Crystal record: Pt3CuAl8 (Cmmm)

The starting structure is that of PtAl2 (Fm-3m), with 1/4 of the Pt replaced by Cu in one ordered arrangement.

How was it computed?
VASP relaxed the cell in PBEsol, with PBE PAW potentials (Al, Cu, Pt), a 500 eV cutoff, Gaussian smearing of 0.1 eV. A copy was also relaxed with the machine-learned potential SevenNet-0.

Computing times, on virtual CPUs of a shared server
Method | k-points | One run
PBEsol (VASP) | 5×5×8 | 4.6 min on 2 CPUs
SevenNet-0 | n/a | under 1 s on 1 CPU
One run is the wall time to compute the 12-atom cell from scratch, at fixed geometry with those k-points, plus any analysis of its bands, orbitals and charges, which differs between methods.

The density of states is a broadened average over interpolated bands, and can be 20% or more from the value at the Fermi level itself.

Where are the atoms?
{"space_group": "Cmmm (No. 65)", "abc_angstrom": [8.284, 11.685, 4.155], "angles": [90, 90, 90], "sites": [["Al", "4j", 0, 0.1212, 0.5], ["Al", "4j", 0, 0.3748, 0.5], ["Al", "8p", 0.2456, 0.1236, 0], ["Cu", "2a", 0, 0, 0], ["Pt", "4f", 0.25, 0.25, 0.5], ["Pt", "2b", 0, 0.5, 0]]}

What does the calculation predict?
Formation energy (eV/atom): PBEsol gives −0.702, SevenNet-0 gives −0.758
Volume per atom (Å³): PBEsol gives 16.76, SevenNet-0 gives 17.24
Bulk modulus (GPa): SevenNet-0 gives 113
Density of states within 0.4 eV of E_F (states/eV per atom): PBEsol gives 0.38

It has no band gap in PBEsol.

What is known of its stability?
At 0 K, SevenNet-0 finds no imaginary vibration in a supercell of 24 atoms.